Relaxed structures: Ti3AlC

In Ti3AlC, every Al atom was replaced by Cd or In. Each began in the structure of Ti3AlC, and the atoms and the lattice relaxed within its symmetry.

Ti3CdC (Pm-3m), relaxed in LDA (Quantum ESPRESSO):
{"group": "Pm-3m", "cell": {"a": 4.149}, "sites": [["C", "1b", 0.5, 0.5, 0.5], ["Cd", "1a", 0, 0, 0], ["Ti", "3c", 0, 0.5, 0.5]]}

Ti3CdC (Pm-3m), relaxed in r2SCAN (VASP):
{"group": "Pm-3m", "cell": {"a": 4.227}, "sites": [["C", "1b", 0.5, 0.5, 0.5], ["Cd", "1a", 0, 0, 0], ["Ti", "3c", 0, 0.5, 0.5]]}

Ti3CdC (Pm-3m), held on the lattice of Ti3AlC, relaxed in PBEsol (VASP):
{"group": "Pm-3m", "cell": {"a": 4.141}, "sites": [["C", "1b", 0.5, 0.5, 0.5], ["Cd", "1a", 0, 0, 0], ["Ti", "3c", 0, 0.5, 0.5]]}

Ti3CdC (Pm-3m), held on the lattice of Ti3AlC, relaxed in LDA (Quantum ESPRESSO):
{"group": "Pm-3m", "cell": {"a": 4.106}, "sites": [["C", "1b", 0.5, 0.5, 0.5], ["Cd", "1a", 0, 0, 0], ["Ti", "3c", 0, 0.5, 0.5]]}

Ti3CdC (Pm-3m), held on the lattice of Ti3AlC, relaxed in r2SCAN (VASP):
{"group": "Pm-3m", "cell": {"a": 4.17}, "sites": [["C", "1b", 0.5, 0.5, 0.5], ["Cd", "1a", 0, 0, 0], ["Ti", "3c", 0, 0.5, 0.5]]}
